Tetragonal ScRuIn from first principles

The starting structure is a calculated one from the Alexandria database (agm003160570).

Structure relaxed by r2SCAN in our DFT code. Also run on that structure: the hybrid HSE06 (our DFT code). Relaxed separately: PBEsol (our DFT code) and the machine-learned potential PET-OMat-S.

Computing times, on virtual CPUs of a shared AMD EPYC server
Method | k-points | One run
r2SCAN (our DFT code) | 9×9×9 | 28 s on 1 CPU
r2SCAN (VASP) | 9×9×9 | not given
PBEsol (our DFT code) | 9×9×9 | 24 s on 1 CPU
r2SCAN+D3(BJ) (our DFT code) | 9×9×9 | 18 s on 1 CPU
HSE06 (our DFT code) | 5×5×5 | 28 s on 1 CPU
HISS (our DFT code) | 5×5×5 | 29 s on 1 CPU
HSE06 (VASP) | 5×5×5 | not given
PET-OMat-S | n/a | under 1 s on 1 CPU
PBEsol+DMFT (w2dynamics) | 10×10×10 | not given
One run is the wall time to compute the 3-atom cell from scratch, at fixed geometry with those k-points, plus any analysis of its bands, orbitals and charges, which differs between methods. DMFT's k-points and times are for primitive cells, which can have fewer atoms, and one run covers its bands and all the iterations of its loop.

The crystal is tetragonal (I4mm). Its primitive cell in fractional coordinates:
a, b, c = 3.363, 3.363, 5.352 Å; α, β, γ = 108.31°, 71.69°, 90°
Sc 0.9998 0.0002 0.0005
Ru 0.6419 0.3581 0.7162
In 0.305 0.695 0.3899

Property | r2SCAN | HSE06 | PBEsol | PET-OMat-S
Band gap (eV) | 0.28 | 0.76 | 0.12 | n/a
Formation energy (eV/atom) | −0.524 | n/a | −0.443 | −0.410
Volume per atom (Å³) | 18.08 | n/a | 17.65 | 18.49
Bulk modulus (GPa) | n/a | n/a | 128 | 112
Shear modulus (GPa) | n/a | n/a | 67 | 58
Debye temperature from elasticity (K) | n/a | n/a | 365 | 341
Highest TO phonon at Γ (cm⁻¹) | n/a | n/a | 280 | 264

Dynamical mean-field theory (PBEsol+DMFT in w2dynamics; U = 4.7 eV and J = 0.62 eV on Ru d) describes the paramagnet at 600 K. Such results depend on U and J. The paramagnet is a semimetal, or has a gap too narrow to survive at this temperature. It has no large unscreened d moment.

At 0 K, PBEsol finds no imaginary vibration at the zone centre.